Relaxed structures: InAl2Sb3

One point defect at a time was put into InAl2Sb3: In vacancy (site 1 of 2); In vacancy (site 2 of 2); Al-on-In antisite (site 2 of 2). The perfect cell has 24 atoms. Its lattice was held, and the atoms relaxed.

InAl2Sb3 (P1), relaxed in r2SCAN:
24
Lattice="-2.5708 -4.4597 7.2658 -2.5708 4.4597 7.2658 -8.9941 2.2298 -7.2645" pbc="T T T"
Al -7.294 2.229 -1.183
Sb -4.798 2.229 -0.225
Al -11.546 -2.23 0.024
Al -11.546 2.23 0.024
Sb -9.012 -2.231 0.918
Sb -9.012 2.229 0.918
Al -4.308 0 1.183
Sb -1.763 0.001 2.005
Al -8.562 0 2.393
Al -8.562 4.459 2.393
Sb -6.022 0 3.216
Sb -6.022 4.46 3.216
In -12.813 0.001 3.628
In -12.813 4.46 3.628
Sb -10.149 0 4.578
Sb -10.149 4.459 4.578
In -5.592 -2.229 4.857
In -5.592 2.23 4.857
Sb -2.954 -2.23 5.86
Sb -2.954 2.23 5.86
Al -9.865 2.229 6.083
Sb -7.369 2.229 7.041
Al -6.879 0 8.449
Sb -4.333 0.001 9.271

InAl2Sb3 (P1), relaxed in PBE:
24
Lattice="-2.5941 -4.5018 7.3298 -2.5941 4.5018 7.3298 -9.0727 2.2509 -7.3274" pbc="T T T"
Al -7.358 2.25 -1.191
Sb -4.844 2.25 -0.223
Al -11.648 -2.251 0.027
Al -11.648 2.251 0.027
Sb -9.092 -2.252 0.927
Sb -9.092 2.25 0.927
Al -4.348 -0.001 1.192
Sb -1.781 0.001 2.019
Al -8.637 -0.001 2.413
Al -8.637 4.501 2.413
Sb -6.076 0.001 3.24
Sb -6.076 4.503 3.24
In -12.924 0.001 3.661
In -12.924 4.503 3.661
Sb -10.232 0 4.621
Sb -10.232 4.501 4.621
In -5.643 -2.25 4.9
In -5.643 2.252 4.9
Sb -2.979 -2.251 5.917
Sb -2.979 2.251 5.917
Al -9.953 2.25 6.139
Sb -7.438 2.25 7.106
Al -6.942 -0.001 8.522
Sb -4.375 0.001 9.348

A neutral In vacancy (site 1 of 2) in InAl2Sb3 (P1), 24-atom cell, relaxed in r2SCAN:
23
Lattice="-2.5708 -4.4597 7.2658 -2.5708 4.4597 7.2658 -8.9941 2.2298 -7.2645" pbc="T T T"
Al -8.985 2.226 -7.247
Sb -7.606 0.004 -2.681
Al -7.359 2.258 -1.198
Sb -4.82 2.245 -0.263
Al -11.558 2.225 0.023
Sb -9.024 2.221 0.942
Sb -9.016 -2.21 0.952
Al -4.304 0.023 1.184
Sb -1.75 0.188 2.063
Al -8.572 4.46 2.409
Al -8.654 0.012 2.468
Sb -6.051 0.013 3.225
Sb -6.008 4.453 3.2
Sb -10.334 0.022 4.598
In -5.574 -2.232 4.845
In -5.475 2.238 4.858
Sb -2.923 -2.232 5.822
Sb -2.797 2.224 5.77
Al -9.889 2.225 6.094
Sb -7.319 2.219 7.021
Al -6.815 -0.02 8.455
Sb -4.287 -0.242 9.353
In -3.839 2.21 10.785

A neutral In vacancy (site 1 of 2) in InAl2Sb3 (P1), 24-atom cell, relaxed in PBE:
23
Lattice="-2.5941 -4.5018 7.3298 -2.5941 4.5018 7.3298 -9.0727 2.2509 -7.3274" pbc="T T T"
Al -9.07 2.241 -7.305
Sb -7.671 0.001 -2.696
Al -7.43 2.289 -1.21
Sb -4.869 2.265 -0.268
Al -11.669 2.257 0.028
Sb -9.098 -2.23 0.961
Sb -9.109 2.238 0.953
Al -4.33 0.024 1.191
Sb -1.759 0.247 2.098
Al -8.653 4.502 2.434
Al -8.743 0.009 2.505
Sb -6.108 0.015 3.238
Sb -6.062 4.488 3.219
Sb -10.479 0.019 4.627
In -5.615 -2.252 4.892
In -5.506 2.253 4.914
Sb -2.784 2.248 5.796
Sb -2.936 -2.251 5.879
Al -9.974 2.229 6.148
Sb -7.385 2.237 7.088
Al -6.868 -0.025 8.529
Sb -4.323 -0.284 9.45
In -3.874 2.238 10.859

A neutral In vacancy (site 2 of 2) in InAl2Sb3 (P1), 24-atom cell, relaxed in r2SCAN:
23
Lattice="-2.5708 -4.4597 7.2658 -2.5708 4.4597 7.2658 -8.9941 2.2298 -7.2645" pbc="T T T"
Sb -7.589 0.014 -2.689
Al -7.208 2.234 -1.171
Sb -4.678 2.231 -0.253
Al -11.559 2.183 0.016
Sb -9.028 -2.213 0.878
Sb -8.973 2.216 0.917
Al -4.305 -0.018 1.19
Sb -1.755 -0.032 2.028
Al -8.494 -0.025 2.401
Al -8.544 4.487 2.384
Sb -5.967 -0.271 3.3
Sb -5.991 4.689 3.264
In -12.82 -0.002 3.652
In -1.343 -2.223 3.775
Sb -10.13 -0.007 4.564
In -5.597 2.217 4.713
Sb -3.264 -2.217 5.835
Sb -2.981 2.225 5.868
Al -9.848 2.231 6.07
Sb -7.323 2.237 6.975
Al -2.602 -4.409 7.254
Al -6.867 0.026 8.44
Sb -4.319 0.037 9.302

A neutral In vacancy (site 2 of 2) in InAl2Sb3 (P1), 24-atom cell, relaxed in PBE:
23
Lattice="-2.5941 -4.5018 7.3298 -2.5941 4.5018 7.3298 -9.0727 2.2509 -7.3274" pbc="T T T"
Sb -7.65 0.015 -2.711
Al -7.253 2.255 -1.179
Sb -4.677 2.25 -0.308
Al -11.649 2.196 0.022
Sb -9.109 -2.232 0.889
Sb -9.035 2.236 0.929
Al -4.363 -0.006 1.196
Sb -1.785 -0.037 2.038
Al -8.558 -0.027 2.427
Al -8.608 4.531 2.408
Sb -6.013 -0.31 3.345
Sb -6.039 4.779 3.314
In -12.937 -0.002 3.686
In -1.363 -2.246 3.822
Sb -10.215 -0.009 4.606
In -5.654 2.241 4.744
Sb -3.334 -2.236 5.887
Sb -3.011 2.245 5.931
Al -9.935 2.252 6.126
Sb -7.39 2.257 7.044
Al -2.628 -4.444 7.319
Al -6.949 0.01 8.513
Sb -4.369 0.04 9.372

A neutral Al-on-In antisite (site 2 of 2) in InAl2Sb3 (P1), 24-atom cell, relaxed in r2SCAN:
24
Lattice="-2.5708 -4.4597 7.2658 -2.5708 4.4597 7.2658 -8.9941 2.2298 -7.2645" pbc="T T T"
In -10.274 0.001 -3.624
Sb -7.599 0.001 -2.687
Al -7.263 2.229 -1.187
Sb -4.725 2.229 -0.299
Al -11.542 2.214 0.016
Sb -9.028 -2.22 0.909
Sb -8.983 2.221 0.922
Al -4.309 0.001 1.186
Sb -1.763 -0.001 2.007
Al -8.536 -0.013 2.409
Al -8.561 4.473 2.401
Sb -5.993 -0.078 3.276
Sb -6.007 4.538 3.272
In -12.812 0 3.628
Sb -10.147 0 4.578
Al -5.596 -2.23 4.849
In -5.593 2.23 4.851
Sb -3.073 -2.227 5.822
Sb -2.951 2.226 5.863
Al -9.867 2.231 6.083
Sb -7.369 2.23 7.041
Al -2.575 -4.444 7.271
Al -6.88 -0.002 8.452
Sb -4.327 0.002 9.27

A neutral Al-on-In antisite (site 2 of 2) in InAl2Sb3 (P1), 24-atom cell, relaxed in PBE:
24
Lattice="-2.5941 -4.5018 7.3298 -2.5941 4.5018 7.3298 -9.0727 2.2509 -7.3274" pbc="T T T"
In -10.364 0.001 -3.655
Sb -7.66 0.001 -2.708
Al -7.325 2.25 -1.196
Sb -4.767 2.25 -0.302
Al -11.643 2.234 0.018
Sb -9.109 -2.241 0.917
Sb -9.061 2.241 0.932
Al -4.348 0.001 1.195
Sb -1.781 -0.001 2.02
Al -8.61 -0.014 2.43
Al -8.636 4.516 2.422
Sb -6.046 -0.082 3.303
Sb -6.06 4.584 3.299
In -12.924 0.001 3.66
Sb -10.23 -0.001 4.621
Al -5.647 -2.251 4.891
In -5.644 2.251 4.895
Sb -3.104 -2.247 5.876
Sb -2.975 2.247 5.92
Al -9.955 2.252 6.139
Sb -7.439 2.251 7.107
Al -2.599 -4.486 7.336
Al -6.943 -0.002 8.525
Sb -4.368 0.003 9.347
